Computed properties of Ni2CuAgC8N8 (Amm2)

Ni2CuAgC8N8 was derived from NiCuC4N4 (Cmcm) by replacing 50% of the Cu by Ag in an ordered pattern.

Method
The geometry is from r2SCAN+D3(BJ) (our DFT code, 500 eV cutoff) under symmetry constraints. Values from rVV10 (our DFT code) follow a separate relaxation.

Computing times, on virtual CPUs of a shared AMD EPYC server
Method | k-points | One run
r2SCAN+D3(BJ) (our DFT code) | 3×3×3 | 1.9 min on 1 CPU
rVV10 (our DFT code) | 3×3×3 | 75 s on 1 CPU
r2SCAN+rVV10 (our DFT code) | 3×3×3 | 94 s on 2 CPUs
CAM-B3LYP (VASP) | 2×2×2 | not given
One run is the wall time to compute the 20-atom cell from scratch, at fixed geometry with those k-points, plus any analysis of its bands, orbitals and charges, which differs between methods.

A machine-learned potential finds that this structure, once disturbed, distorts and gains at least 7 meV per atom. Relaxed with rVV10 (VASP) in place of rVV10 (our DFT code), this cell has proportions that differ by 2%, so its geometry is uncertain. The formation energy's elemental references include diamond-cubic C. The spins were started parallel, and another order may lie lower.

Structure
Orthorhombic, Amm2 (No. 38), with a = 6.113 Å, b = 9.998 Å, c = 10.058 Å
C 2a (0, 0, 0.5630), 2b (1/2, 0, 0.4302), 2a (0, 0, 0.2052), 2b (1/2, 0, 0.8016), 4d (0, 0.180, 0.3839), 4e (1/2, 0.313, 0.1160)
N 2a (0, 0, 0.6778), 2b (1/2, 0, 0.3146), 2a (0, 0, 0.0903), 2b (1/2, 0, 0.9174), 4d (0, 0.295, 0.3836), 4e (1/2, 0.197, 0.1163)
Ni 2a (0, 0, 0.3841), 2b (1/2, 0, 0.6159)
Ag 2a (0, 0, 0.8837)
Cu 2b (1/2, 0, 0.1167)

Properties
Method | Band gap (eV) | Formation energy (eV/atom) | Spin moment per atom (μB) | Volume per atom (Å³)
r2SCAN+D3(BJ) | 0.60 | 0.432 | 0.10 | 15.37
rVV10 | 0.03 | n/a | 0.00 | n/a

In r2SCAN+D3(BJ) the valence edge is mainly Ni d; the conduction edge is mainly Cu d. CAM-B3LYP typically makes a semiconductor's gap 2.5 eV too wide. The hybrid CAM-B3LYP in the program VASP disagrees on the band gap, giving 6.02 eV. The hybrid HSE06+D3(BJ) in our DFT code has no result, as its dispersion term jumps near this geometry.

Stability
At 0 K, r2SCAN+D3(BJ) finds it unstable, with imaginary vibration at the zone centre (down to 68i cm⁻¹). In r2SCAN+D3(BJ) it is unstable against its elements.